Relaxed structures: GeSiCSn

A uniaxial stress strained GeSiCSn along [001]. Positive strain is tensile. Indices refer to the conventional cell of the ordered crystal (Pmn21). The atoms and the rest of the lattice relaxed, so that the only stress is the imposed one.

GeSiCSn (Pmn21), -2% uniaxial strain along [001], relaxed in PBEsol (VASP):
{"group": "Pmn2_1", "cell": {"a": 3.751, "b": 7.448, "c": 5.166}, "sites": [["C", "2a", 0, 0.6191, 0.9706], ["Ge", "2a", 0, 0.1156, 0.0283], ["Si", "2a", 0, 0.8393, 0.7941], ["Sn", "2a", 0, 0.3876, 0.7071]]}

GeSiCSn (Pmn21), -1% uniaxial strain along [001], relaxed in PBEsol (VASP):
{"group": "Pmn2_1", "cell": {"a": 3.74, "b": 7.423, "c": 5.219}, "sites": [["C", "2a", 0, 0.6192, 0.9704], ["Ge", "2a", 0, 0.1161, 0.0285], ["Si", "2a", 0, 0.8397, 0.7942], ["Sn", "2a", 0, 0.3877, 0.7069]]}

GeSiCSn (Pmn21), +1% uniaxial strain along [001], relaxed in PBEsol (VASP):
{"group": "Pmn2_1", "cell": {"a": 3.718, "b": 7.376, "c": 5.324}, "sites": [["C", "2a", 0, 0.6193, 0.9701], ["Ge", "2a", 0, 0.1171, 0.0288], ["Si", "2a", 0, 0.8404, 0.7944], ["Sn", "2a", 0, 0.3878, 0.7067]]}

GeSiCSn (Pmn21), +2% uniaxial strain along [001], relaxed in PBEsol (VASP):
{"group": "Pmn2_1", "cell": {"a": 3.708, "b": 7.353, "c": 5.377}, "sites": [["C", "2a", 0, 0.6193, 0.9699], ["Ge", "2a", 0, 0.1176, 0.029], ["Si", "2a", 0, 0.8408, 0.7946], ["Sn", "2a", 0, 0.3879, 0.7065]]}

GeSiCSn (Pmn21), +2% uniaxial strain along [001], other dimensions held, relaxed in PBEsol (VASP):
{"group": "Pmn2_1", "cell": {"a": 3.728, "b": 7.397, "c": 5.377}, "sites": [["C", "2a", 0, 0.6197, 0.9697], ["Ge", "2a", 0, 0.1176, 0.0292], ["Si", "2a", 0, 0.8407, 0.7946], ["Sn", "2a", 0, 0.3881, 0.7066]]}
